Relaxed structures: Sr4Ti3O10

Biaxial strain was applied to Sr4Ti3O10 in the (001) plane. Positive strain is tensile. The atoms and the rest of the lattice relaxed, so that the only stress is the imposed one.

Sr4Ti3O10 (I4/mmm), relaxed in AM05 (VASP):
{"group": "I4/mmm", "cell": {"a": 3.9, "c": 28.074}, "sites": [["O", "4c", 0, 0.5, 0], ["O", "4e", 0, 0, 0.0695], ["O", "4e", 0, 0, 0.2095], ["O", "8g", 0, 0.5, 0.139], ["Sr", "4e", 0, 0, 0.2978], ["Sr", "4e", 0, 0, 0.4316], ["Ti", "2a", 0, 0, 0], ["Ti", "4e", 0, 0, 0.1403]]}

Sr4Ti3O10 (I4/mmm), relaxed in r2SCAN+D3(BJ) (our DFT code):
{"group": "I4/mmm", "cell": {"a": 3.892, "c": 28.05}, "sites": [["O", "4c", 0, 0.5, 0], ["O", "4e", 0, 0, 0.0695], ["O", "4e", 0, 0, 0.2095], ["O", "8g", 0, 0.5, 0.1389], ["Sr", "4e", 0, 0, 0.2975], ["Sr", "4e", 0, 0, 0.4315], ["Ti", "2a", 0, 0, 0], ["Ti", "4e", 0, 0, 0.1402]]}

Sr4Ti3O10 (I4/mmm), relaxed in TM (VASP):
{"group": "I4/mmm", "cell": {"a": 3.918, "c": 28.247}, "sites": [["O", "4c", 0, 0.5, 0], ["O", "4e", 0, 0, 0.0695], ["O", "4e", 0, 0, 0.2097], ["O", "8g", 0, 0.5, 0.1388], ["Sr", "4e", 0, 0, 0.2976], ["Sr", "4e", 0, 0, 0.4314], ["Ti", "2a", 0, 0, 0], ["Ti", "4e", 0, 0, 0.1402]]}

Sr4Ti3O10 (I4/mmm), -1% biaxial strain in the (001) plane, relaxed in r2SCAN (our DFT code):
{"group": "I4/mmm", "cell": {"a": 3.866, "c": 28.334}, "sites": [["O", "4c", 0, 0.5, 0], ["O", "4e", 0, 0, 0.0694], ["O", "4e", 0, 0, 0.2092], ["O", "8g", 0, 0.5, 0.1389], ["Sr", "4e", 0, 0, 0.2972], ["Sr", "4e", 0, 0, 0.4314], ["Ti", "2a", 0, 0, 0], ["Ti", "4e", 0, 0, 0.14]]}

Sr4Ti3O10 (I4/mmm), -1% biaxial strain in the (001) plane, relaxed in PBEsol (our DFT code):
{"group": "I4/mmm", "cell": {"a": 3.85, "c": 28.165}, "sites": [["O", "4c", 0, 0.5, 0], ["O", "4e", 0, 0, 0.0695], ["O", "4e", 0, 0, 0.2096], ["O", "8g", 0, 0.5, 0.139], ["Sr", "4e", 0, 0, 0.2973], ["Sr", "4e", 0, 0, 0.4314], ["Ti", "2a", 0, 0, 0], ["Ti", "4e", 0, 0, 0.1403]]}

Sr4Ti3O10 (I4/mmm), -1% biaxial strain in the (001) plane, relaxed in AM05 (VASP):
{"group": "I4/mmm", "cell": {"a": 3.861, "c": 28.26}, "sites": [["O", "4c", 0, 0.5, 0], ["O", "4e", 0, 0, 0.0695], ["O", "4e", 0, 0, 0.2094], ["O", "8g", 0, 0.5, 0.1389], ["Sr", "4e", 0, 0, 0.2974], ["Sr", "4e", 0, 0, 0.4315], ["Ti", "2a", 0, 0, 0], ["Ti", "4e", 0, 0, 0.1402]]}

Sr4Ti3O10 (I4/mmm), -1% biaxial strain in the (001) plane, relaxed in r2SCAN+D3(BJ) (our DFT code):
{"group": "I4/mmm", "cell": {"a": 3.853, "c": 28.234}, "sites": [["O", "4c", 0, 0.5, 0], ["O", "4e", 0, 0, 0.0695], ["O", "4e", 0, 0, 0.2094], ["O", "8g", 0, 0.5, 0.1389], ["Sr", "4e", 0, 0, 0.2971], ["Sr", "4e", 0, 0, 0.4314], ["Ti", "2a", 0, 0, 0], ["Ti", "4e", 0, 0, 0.14]]}

Sr4Ti3O10 (I4/mmm), -1% biaxial strain in the (001) plane, relaxed in TM (VASP):
{"group": "I4/mmm", "cell": {"a": 3.879, "c": 28.432}, "sites": [["O", "4c", 0, 0.5, 0], ["O", "4e", 0, 0, 0.0695], ["O", "4e", 0, 0, 0.2096], ["O", "8g", 0, 0.5, 0.1387], ["Sr", "4e", 0, 0, 0.2973], ["Sr", "4e", 0, 0, 0.4314], ["Ti", "2a", 0, 0, 0], ["Ti", "4e", 0, 0, 0.14]]}

Sr4Ti3O10 (I4/mmm), -0.5% biaxial strain in the (001) plane, relaxed in r2SCAN (our DFT code):
{"group": "I4/mmm", "cell": {"a": 3.885, "c": 28.238}, "sites": [["O", "4c", 0, 0.5, 0], ["O", "4e", 0, 0, 0.0694], ["O", "4e", 0, 0, 0.2092], ["O", "8g", 0, 0.5, 0.1389], ["Sr", "4e", 0, 0, 0.2974], ["Sr", "4e", 0, 0, 0.4315], ["Ti", "2a", 0, 0, 0], ["Ti", "4e", 0, 0, 0.1401]]}

Sr4Ti3O10 (I4/mmm), -0.5% biaxial strain in the (001) plane, relaxed in PBEsol (our DFT code):
{"group": "I4/mmm", "cell": {"a": 3.869, "c": 28.072}, "sites": [["O", "4c", 0, 0.5, 0], ["O", "4e", 0, 0, 0.0696], ["O", "4e", 0, 0, 0.2097], ["O", "8g", 0, 0.5, 0.139], ["Sr", "4e", 0, 0, 0.2975], ["Sr", "4e", 0, 0, 0.4315], ["Ti", "2a", 0, 0, 0], ["Ti", "4e", 0, 0, 0.1403]]}

Sr4Ti3O10 (I4/mmm), -0.5% biaxial strain in the (001) plane, relaxed in AM05 (VASP):
{"group": "I4/mmm", "cell": {"a": 3.88, "c": 28.166}, "sites": [["O", "4c", 0, 0.5, 0], ["O", "4e", 0, 0, 0.0695], ["O", "4e", 0, 0, 0.2094], ["O", "8g", 0, 0.5, 0.139], ["Sr", "4e", 0, 0, 0.2976], ["Sr", "4e", 0, 0, 0.4315], ["Ti", "2a", 0, 0, 0], ["Ti", "4e", 0, 0, 0.1402]]}

Sr4Ti3O10 (I4/mmm), -0.5% biaxial strain in the (001) plane, relaxed in r2SCAN+D3(BJ) (our DFT code):
{"group": "I4/mmm", "cell": {"a": 3.873, "c": 28.141}, "sites": [["O", "4c", 0, 0.5, 0], ["O", "4e", 0, 0, 0.0695], ["O", "4e", 0, 0, 0.2094], ["O", "8g", 0, 0.5, 0.1389], ["Sr", "4e", 0, 0, 0.2973], ["Sr", "4e", 0, 0, 0.4314], ["Ti", "2a", 0, 0, 0], ["Ti", "4e", 0, 0, 0.1401]]}

Sr4Ti3O10 (I4/mmm), -0.5% biaxial strain in the (001) plane, relaxed in TM (VASP):
{"group": "I4/mmm", "cell": {"a": 3.899, "c": 28.34}, "sites": [["O", "4c", 0, 0.5, 0], ["O", "4e", 0, 0, 0.0695], ["O", "4e", 0, 0, 0.2096], ["O", "8g", 0, 0.5, 0.1388], ["Sr", "4e", 0, 0, 0.2974], ["Sr", "4e", 0, 0, 0.4314], ["Ti", "2a", 0, 0, 0], ["Ti", "4e", 0, 0, 0.1401]]}

Sr4Ti3O10 (I4/mmm), +0.5% biaxial strain in the (001) plane, relaxed in r2SCAN (our DFT code):
{"group": "I4/mmm", "cell": {"a": 3.924, "c": 28.053}, "sites": [["O", "4c", 0, 0.5, 0], ["O", "4e", 0, 0, 0.0695], ["O", "4e", 0, 0, 0.2093], ["O", "8g", 0, 0.5, 0.1389], ["Sr", "4e", 0, 0, 0.2978], ["Sr", "4e", 0, 0, 0.4316], ["Ti", "2a", 0, 0, 0], ["Ti", "4e", 0, 0, 0.1402]]}

Sr4Ti3O10 (I4/mmm), +0.5% biaxial strain in the (001) plane, relaxed in PBEsol (our DFT code):
{"group": "I4/mmm", "cell": {"a": 3.908, "c": 27.891}, "sites": [["O", "4c", 0, 0.5, 0], ["O", "4e", 0, 0, 0.0696], ["O", "4e", 0, 0, 0.2098], ["O", "8g", 0, 0.5, 0.1391], ["Sr", "4e", 0, 0, 0.2979], ["Sr", "4e", 0, 0, 0.4315], ["Ti", "2a", 0, 0, 0], ["Ti", "4e", 0, 0, 0.1405]]}

Sr4Ti3O10 (I4/mmm), +0.5% biaxial strain in the (001) plane, relaxed in AM05 (VASP):
{"group": "I4/mmm", "cell": {"a": 3.919, "c": 27.984}, "sites": [["O", "4c", 0, 0.5, 0], ["O", "4e", 0, 0, 0.0695], ["O", "4e", 0, 0, 0.2095], ["O", "8g", 0, 0.5, 0.139], ["Sr", "4e", 0, 0, 0.298], ["Sr", "4e", 0, 0, 0.4316], ["Ti", "2a", 0, 0, 0], ["Ti", "4e", 0, 0, 0.1404]]}

Sr4Ti3O10 (I4/mmm), +0.5% biaxial strain in the (001) plane, relaxed in r2SCAN+D3(BJ) (our DFT code):
{"group": "I4/mmm", "cell": {"a": 3.912, "c": 27.961}, "sites": [["O", "4c", 0, 0.5, 0], ["O", "4e", 0, 0, 0.0695], ["O", "4e", 0, 0, 0.2095], ["O", "8g", 0, 0.5, 0.1389], ["Sr", "4e", 0, 0, 0.2977], ["Sr", "4e", 0, 0, 0.4315], ["Ti", "2a", 0, 0, 0], ["Ti", "4e", 0, 0, 0.1402]]}

Sr4Ti3O10 (I4/mmm), +0.5% biaxial strain in the (001) plane, relaxed in TM (VASP):
{"group": "I4/mmm", "cell": {"a": 3.938, "c": 28.159}, "sites": [["O", "4c", 0, 0.5, 0], ["O", "4e", 0, 0, 0.0696], ["O", "4e", 0, 0, 0.2097], ["O", "8g", 0, 0.5, 0.1388], ["Sr", "4e", 0, 0, 0.2978], ["Sr", "4e", 0, 0, 0.4315], ["Ti", "2a", 0, 0, 0], ["Ti", "4e", 0, 0, 0.1402]]}

Sr4Ti3O10 (I4/mmm), +1% biaxial strain in the (001) plane, relaxed in r2SCAN (our DFT code):
{"group": "I4/mmm", "cell": {"a": 3.944, "c": 27.964}, "sites": [["O", "4c", 0, 0.5, 0], ["O", "4e", 0, 0, 0.0695], ["O", "4e", 0, 0, 0.2094], ["O", "8g", 0, 0.5, 0.139], ["Sr", "4e", 0, 0, 0.298], ["Sr", "4e", 0, 0, 0.4316], ["Ti", "2a", 0, 0, 0], ["Ti", "4e", 0, 0, 0.1403]]}

Sr4Ti3O10 (I4/mmm), +1% biaxial strain in the (001) plane, relaxed in PBEsol (our DFT code):
{"group": "I4/mmm", "cell": {"a": 3.928, "c": 27.803}, "sites": [["O", "4c", 0, 0.5, 0], ["O", "4e", 0, 0, 0.0696], ["O", "4e", 0, 0, 0.2098], ["O", "8g", 0, 0.5, 0.1391], ["Sr", "4e", 0, 0, 0.2981], ["Sr", "4e", 0, 0, 0.4316], ["Ti", "2a", 0, 0, 0], ["Ti", "4e", 0, 0, 0.1405]]}

Sr4Ti3O10 (I4/mmm), +1% biaxial strain in the (001) plane, relaxed in AM05 (VASP):
{"group": "I4/mmm", "cell": {"a": 3.939, "c": 27.896}, "sites": [["O", "4c", 0, 0.5, 0], ["O", "4e", 0, 0, 0.0695], ["O", "4e", 0, 0, 0.2096], ["O", "8g", 0, 0.5, 0.1391], ["Sr", "4e", 0, 0, 0.2982], ["Sr", "4e", 0, 0, 0.4317], ["Ti", "2a", 0, 0, 0], ["Ti", "4e", 0, 0, 0.1405]]}

Sr4Ti3O10 (I4/mmm), +1% biaxial strain in the (001) plane, relaxed in r2SCAN+D3(BJ) (our DFT code):
{"group": "I4/mmm", "cell": {"a": 3.931, "c": 27.873}, "sites": [["O", "4c", 0, 0.5, 0], ["O", "4e", 0, 0, 0.0695], ["O", "4e", 0, 0, 0.2096], ["O", "8g", 0, 0.5, 0.139], ["Sr", "4e", 0, 0, 0.2979], ["Sr", "4e", 0, 0, 0.4316], ["Ti", "2a", 0, 0, 0], ["Ti", "4e", 0, 0, 0.1403]]}

Sr4Ti3O10 (I4/mmm), +1% biaxial strain in the (001) plane, other dimensions held, relaxed in r2SCAN (our DFT code):
{"group": "I4/mmm", "cell": {"a": 3.944, "c": 28.145}, "sites": [["O", "4c", 0, 0.5, 0], ["O", "4e", 0, 0, 0.0694], ["O", "4e", 0, 0, 0.2091], ["O", "8g", 0, 0.5, 0.1389], ["Sr", "4e", 0, 0, 0.298], ["Sr", "4e", 0, 0, 0.4317], ["Ti", "2a", 0, 0, 0], ["Ti", "4e", 0, 0, 0.1401]]}

Sr4Ti3O10 (I4/mmm), +1% biaxial strain in the (001) plane, other dimensions held, relaxed in PBEsol (our DFT code):
{"group": "I4/mmm", "cell": {"a": 3.928, "c": 27.98}, "sites": [["O", "4c", 0, 0.5, 0], ["O", "4e", 0, 0, 0.0695], ["O", "4e", 0, 0, 0.2095], ["O", "8g", 0, 0.5, 0.1391], ["Sr", "4e", 0, 0, 0.2981], ["Sr", "4e", 0, 0, 0.4317], ["Ti", "2a", 0, 0, 0], ["Ti", "4e", 0, 0, 0.1404]]}

Sr4Ti3O10 (I4/mmm), +1% biaxial strain in the (001) plane, other dimensions held, relaxed in AM05 (VASP):
{"group": "I4/mmm", "cell": {"a": 3.939, "c": 28.074}, "sites": [["O", "4c", 0, 0.5, 0], ["O", "4e", 0, 0, 0.0694], ["O", "4e", 0, 0, 0.2092], ["O", "8g", 0, 0.5, 0.139], ["Sr", "4e", 0, 0, 0.2982], ["Sr", "4e", 0, 0, 0.4318], ["Ti", "2a", 0, 0, 0], ["Ti", "4e", 0, 0, 0.1403]]}

Sr4Ti3O10 (I4/mmm), +1% biaxial strain in the (001) plane, other dimensions held, relaxed in r2SCAN+D3(BJ) (our DFT code):
{"group": "I4/mmm", "cell": {"a": 3.931, "c": 28.05}, "sites": [["O", "4c", 0, 0.5, 0], ["O", "4e", 0, 0, 0.0694], ["O", "4e", 0, 0, 0.2093], ["O", "8g", 0, 0.5, 0.1389], ["Sr", "4e", 0, 0, 0.2979], ["Sr", "4e", 0, 0, 0.4316], ["Ti", "2a", 0, 0, 0], ["Ti", "4e", 0, 0, 0.1402]]}
